Orthorhombic Na3V4Au from first principles

The starting structure is that of K3AuGe4 (Pmmn), with Ge replaced by V, and K replaced by Na.

Method
VASP relaxed the atoms and the lattice in PBE, with PBE PAW potentials (Na_pv, V_pv, Au), a 520 eV cutoff, Gaussian smearing of 0.1 eV and 5×3×4 k-points along the computed cell's own vectors. The spins are collinear and spin–orbit coupling is left out, so no moment has an orbital part. An atom's moment is the part within a sphere round it, so the atoms' moments needn't add up to the cell's.

Computing times, on virtual CPUs of a shared server
Method | k-points | Work | Runs | Total CPU time
PBE (VASP) | 5×3×4 | 1 cell of 16 atoms, relaxed | 9 | 5.2 h
A total includes any relaxation, mostly from another method's geometry, and further runs for band edges, spin states, other properties or references, whose cells and meshes can differ.

The atoms moved far, or the cell changed much in shape, as it relaxed. So its bonds may not be those of the starting structure. The PBE formation energy is against the pure elements, each relaxed by the same method, and has no fitted corrections. In a test on known compounds, such values lay typically 0.05 eV per atom from measured enthalpies, and over 0.18 in one case of ten.

Structure
The crystal is orthorhombic (Pmmn). Its 16-atom cell in extended XYZ format, in Å:
16
Lattice="5.4417 0 0 0 11.3658 0 0 0 6.3306" pbc="T T T"
Na 2.721 5.683 2.898
Na 0 0 3.432
Na 0 2.882 1.016
Na 0 8.484 1.016
Na 2.721 2.801 5.315
Na 2.721 8.565 5.315
V 1.195 5.683 5.831
V 0 6.885 4.289
V 2.721 1.202 2.042
V 2.721 10.164 2.042
V 3.916 0 0.499
V 1.525 0 0.499
V 0 4.481 4.289
V 4.246 5.683 5.831
Au 2.721 0 4.431
Au 0 5.683 1.9

Spin moments in μB, in the same order of atoms:
PBE: 0.00 0.00 0.00 0.00 0.00 0.00 0.00 0.00 0.00 0.00 0.00 0.00 0.00 0.00 0.00 0.00

Results
Property | Method and value
Net spin moment of the 16-atom cell | PBE gives 0.00 μB
Formation energy | PBE gives 0.681 eV/atom
Volume | PBE gives 24.47 Å³ per atom

In PBE the state given has no atom with a moment of 0.1 μB or more, and no gap or one of under 0.1 eV. Its spins started with sizes of 2.5 μB on V. The crystal was first relaxed from a start with parallel spins, and two other patterns of signs were then tried at that geometry. Both ended with much the same moments as the first. An order that wasn't tried may lie lower. The relaxation kept the symmetry of the atoms and their starting spins. Any distortions of under 0.02 Å were then averaged out.

As the formation energy is positive, the crystal is unstable against its elements in this method.